Relaxed structures: Hf2GaAl3

One point defect at a time was put into Hf2GaAl3: Al-on-Ga antisite; Hf-on-Ga antisite; Al-on-Hf antisite. The perfect cell has 24 atoms. Its lattice was held, and the atoms relaxed.

A neutral Al-on-Ga antisite in Hf2GaAl3 (R-3m), 24-atom cell, relaxed in r2SCAN:
{"group": "R-3m", "cell": {"a": 10.501, "c": 12.729}, "sites": [["Al", "3a", 0, 0, 0], ["Al", "18g", 0, 0.2499, 0.5], ["Al", "18h", 0.0834, 0.1669, 0.1668], ["Ga", "9e", 0, 0.5, 0], ["Hf", "6c", 0, 0, 0.3766], ["Hf", "18h", 0.0006, 0.5003, 0.6242]]}

A neutral Al-on-Ga antisite in Hf2GaAl3 (R-3m), 24-atom cell, relaxed in PBEsol:
{"group": "R-3m", "cell": {"a": 10.465, "c": 12.682}, "sites": [["Al", "3a", 0, 0, 0], ["Al", "18g", 0, 0.2499, 0.5], ["Al", "18h", 0.0834, 0.1669, 0.1669], ["Ga", "9e", 0, 0.5, 0], ["Hf", "6c", 0, 0, 0.3768], ["Hf", "18h", 0.0006, 0.5003, 0.6241]]}

A neutral Al-on-Ga antisite in Hf2GaAl3 (R-3m), 24-atom cell, relaxed in r2SCAN+SOC:
{"group": "R-3m", "cell": {"a": 10.496, "c": 12.724}, "sites": [["Al", "3a", 0, 0, 0], ["Al", "18g", 0, 0.2498, 0.5], ["Al", "18h", 0.0834, 0.1668, 0.1669], ["Ga", "9e", 0, 0.5, 0], ["Hf", "6c", 0, 0, 0.3766], ["Hf", "18h", 0.0006, 0.5003, 0.6242]]}

A neutral Hf-on-Ga antisite in Hf2GaAl3 (R-3m), 24-atom cell, relaxed in r2SCAN:
{"group": "R-3m", "cell": {"a": 10.501, "c": 12.729}, "sites": [["Al", "18g", 0, 0.2488, 0.5], ["Al", "18h", 0.0837, 0.1674, 0.1706], ["Ga", "9e", 0, 0.5, 0], ["Hf", "3a", 0, 0, 0], ["Hf", "6c", 0, 0, 0.3781], ["Hf", "18h", 0.0006, 0.5003, 0.6257]]}

A neutral Hf-on-Ga antisite in Hf2GaAl3 (R-3m), 24-atom cell, relaxed in PBEsol:
{"group": "R-3m", "cell": {"a": 10.465, "c": 12.682}, "sites": [["Al", "18g", 0, 0.2488, 0.5], ["Al", "18h", 0.0837, 0.1675, 0.1705], ["Ga", "9e", 0, 0.5, 0], ["Hf", "3a", 0, 0, 0], ["Hf", "6c", 0, 0, 0.3782], ["Hf", "18h", 0.0009, 0.5004, 0.626]]}

A neutral Hf-on-Ga antisite in Hf2GaAl3 (R-3m), 24-atom cell, relaxed in r2SCAN+SOC:
{"group": "R-3m", "cell": {"a": 10.496, "c": 12.724}, "sites": [["Al", "18g", 0, 0.2488, 0.5], ["Al", "18h", 0.0837, 0.1673, 0.1705], ["Ga", "9e", 0, 0.5, 0], ["Hf", "3a", 0, 0, 0], ["Hf", "6c", 0, 0, 0.3781], ["Hf", "18h", 0.0005, 0.5003, 0.6257]]}

A neutral Al-on-Hf antisite in Hf2GaAl3 (R-3m), 24-atom cell, relaxed in r2SCAN:
{"group": "R3m", "cell": {"a": 10.501, "c": 12.729}, "sites": [["Al", "3a", 0, 0, 0.6252], ["Al", "9b", 0.083, 0.1659, 0.1654], ["Al", "9b", 0.1674, 0.0837, 0.8328], ["Al", "18c", 0.0822, 0.4148, 0.1673], ["Ga", "3a", 0, 0, 0.9992], ["Ga", "9b", 0.0078, 0.5039, 0.0003], ["Hf", "3a", 0, 0, 0.3794], ["Hf", "9b", 0.0041, 0.502, 0.3754], ["Hf", "9b", 0.1667, 0.3335, 0.9569]]}

A neutral Al-on-Hf antisite in Hf2GaAl3 (R-3m), 24-atom cell, relaxed in PBEsol:
{"group": "R3m", "cell": {"a": 10.465, "c": 12.682}, "sites": [["Al", "3a", 0, 0, 0.625], ["Al", "9b", 0.0829, 0.1658, 0.1653], ["Al", "9b", 0.1675, 0.0837, 0.833], ["Al", "18c", 0.0821, 0.4146, 0.1673], ["Ga", "3a", 0, 0, 0.9991], ["Ga", "9b", 0.0084, 0.5042, 0.0004], ["Hf", "3a", 0, 0, 0.3792], ["Hf", "9b", 0.0037, 0.5019, 0.3755], ["Hf", "9b", 0.1667, 0.3335, 0.9569]]}

A neutral Al-on-Hf antisite in Hf2GaAl3 (R-3m), 24-atom cell, relaxed in r2SCAN+SOC:
{"group": "R3m", "cell": {"a": 10.496, "c": 12.724}, "sites": [["Al", "3a", 0, 0, 0.625], ["Al", "9b", 0.0829, 0.1659, 0.1654], ["Al", "9b", 0.1674, 0.0837, 0.8329], ["Al", "18c", 0.0823, 0.4148, 0.1673], ["Ga", "3a", 0, 0, 0.9992], ["Ga", "9b", 0.0077, 0.5039, 0.0003], ["Hf", "3a", 0, 0, 0.3794], ["Hf", "9b", 0.004, 0.502, 0.3753], ["Hf", "9b", 0.1667, 0.3334, 0.9569]]}
